Computed properties of Zr2WS6 (C2/m)

This crystal was derived from Zr2TiS6 (C2/m) by replacing Ti by W.

Structure relaxed by r2SCAN+rVV10 in our DFT code. Also run on that structure: the hybrid HSE06 (our DFT code). Relaxed separately: rVV10 (our DFT code).

Computing times, on virtual CPUs of a shared AMD EPYC server
Method | k-points | One run
r2SCAN+rVV10 (our DFT code) | 9×9×4 | 87 s on 1 CPU
rVV10 (our DFT code) | 9×9×4 | 58 s on 1 CPU
r2SCAN (our DFT code) | 9×9×4 | 76 s on 1 CPU
TASK (VASP) | 9×9×4 | not given
HSE06 (our DFT code) | 9×9×4 | 2.8 min on 8 CPUs
One run is the wall time to compute the 9-atom cell from scratch, at fixed geometry with those k-points, plus any analysis of its bands, orbitals and charges, which differs between methods.

A machine-learned potential finds that this structure, once disturbed, distorts and gains at least 31 meV per atom. The formation energy's elemental references include the S8 molecule. HSE06 tends to make a metal's bands too wide and its moments too large, so a GGA is often nearer to measurement. The density of states is a broadened average over interpolated bands, and can be 20% or more from the value at the Fermi level itself.

{"space_group": "C2/m (No. 12)", "abc_angstrom": [13.331, 3.496, 8.45], "angles": [90, 106.65, 90], "sites": [["S", "4i", 0.0202, 0, 0.2955], ["S", "4i", 0.3063, 0, 0.3587], ["S", "4i", 0.6318, 0, 0.0141], ["W", "2a", 0, 0, 0], ["Zr", "4i", 0.6637, 0, 0.3252]]}

At 0 K, r2SCAN+rVV10 finds no imaginary vibration at the zone centre.

Method | Formation energy (eV/atom) | Volume per atom (Å³) | Density of states at E_F (states/eV per atom) | Highest phonon at Γ (cm⁻¹)
r2SCAN+rVV10 | −1.391 | 20.96 | 0.54 | 357
HSE06 | n/a | n/a | 0.42 | n/a
rVV10 | −1.273 | 21.34 | 0.58 | 340

It has no band gap in r2SCAN+rVV10, and the states at the Fermi level are mainly W d and S p. It has none in HSE06 either. Local-orbital LDA in the program SIESTA disagrees on the volume per atom, giving 18.98 Å³. The tight-binding model GFN1-xTB has no result, as it relaxes the crystal to another structure.